CsRbLi2Mo2O8 (P3)

CsRbLi2Mo2O8 was built from RbLiCrO4 (P63) by replacing Cr by Mo, then replacing 50% of the Rb by Cs in an ordered pattern.

We optimised the atoms and lattice with plane-wave HSE06 in our DFT code, keeping the symmetry. For comparison we relaxed it with r2SCAN (our DFT code) and the machine-learned potential MACE-MPA-0.

Computing times, on virtual CPUs of a shared AMD EPYC server
Method | k-points | One run
HSE06 (our DFT code) | 5×5×3 | 1.8 min on 2 CPUs
HSE06 (VASP) | 3×3×2 | not given
r2SCAN (our DFT code) | 5×5×3 | 41 s on 1 CPU
rSCAN (Quantum ESPRESSO) | 5×5×3 | not given
TASK (VASP) | 5×5×3 | not given
DD-r2SCANH (our DFT code) | 3×3×2 | 2.1 min on 1 CPU
HSE06+BSE (VASP) | 5×5×2 | not given
MACE-MPA-0 | n/a | under 1 s on 1 CPU
One run is the wall time to compute the 14-atom cell from scratch, at fixed geometry with those k-points, plus any analysis of its bands, orbitals and charges, which differs between methods. One run of DD-r2SCANH (our DFT code) leaves out the run for its permittivity. Semilocal runs correct the energies, forces and stresses of HSE06 (VASP) for a coarse k-mesh, and a single run's time leaves them out. The time of a method with +BSE in its name includes its semilocal bands and screening, but not the run whose gap it borrows.

data_CsRbLi2Mo2O8
_symmetry_space_group_name_H-M 'P3'
_symmetry_Int_Tables_number 143
_cell_length_a 5.661
_cell_length_b 5.661
_cell_length_c 9.652
_cell_angle_alpha 90
_cell_angle_beta 90
_cell_angle_gamma 120
loop_
_atom_site_label
_atom_site_fract_x
_atom_site_fract_y
_atom_site_fract_z
Li1 0.3333 0.6667 0.1791
Li2 0.6667 0.3333 0.6783
O1 0.3333 0.6667 0.9731
O2 0.6667 0.3333 0.4788
O3 0.0251 0.39 0.7326
O4 0.6259 0.0218 0.2381
Mo1 0.3333 0.6667 0.7911
Mo2 0.6667 0.3333 0.2969
Cs1 0 0 0.0138
Rb1 0 0 0.5222

Rb has 3 O at 2.95 Å; Mo has 4 O at 1.75 to 1.76 Å.

At 0 K, PBEsol in our DFT code finds no imaginary vibration at the zone centre.

Band gap (eV): HSE06 gives 6.22, r2SCAN gives 4.97
Formation energy (eV/atom): HSE06 gives −2.170, r2SCAN gives −2.314
Volume per atom (Å³): HSE06 gives 19.13, r2SCAN gives 18.65, MACE-MPA-0 gives 19.77
Bulk modulus (GPa): MACE-MPA-0 gives 26
Shear modulus (GPa): MACE-MPA-0 gives 14
Debye temperature from elasticity (K): MACE-MPA-0 gives 254

In HSE06 the gap is nearly direct. The hybrid DD-r2SCANH in our DFT code disagrees on the band gap, giving 8.59 eV. Excitons were added by the Bethe-Salpeter equation (HSE06+BSE, in VASP), on PBEsol bands moved rigidly to the gap of HSE06. In tests, such excitons' binding energies lay up to 35% above those of published calculations. The ions are held still. In a polar crystal their screening weakens the real binding, at times severalfold if it is well under 1 eV. The equation's k-mesh and limited bands can put its refractive index 5% off, or 10% near the absorption edge. HSE06's gap is often 1 to 3 eV too narrow in a wide-gap crystal, and about 1 eV in a thin film, which puts the excitons too low by as much, and an index up to 15% too high. In HSE06+BSE, the lowest direct exciton's binding energy is 3.11 eV, the lowest bright exciton's energy is 4.24 eV and the mean refractive index at 589 nm is 1.73. The binding energy counts from the smallest direct gap, and that exciton is dark or weak.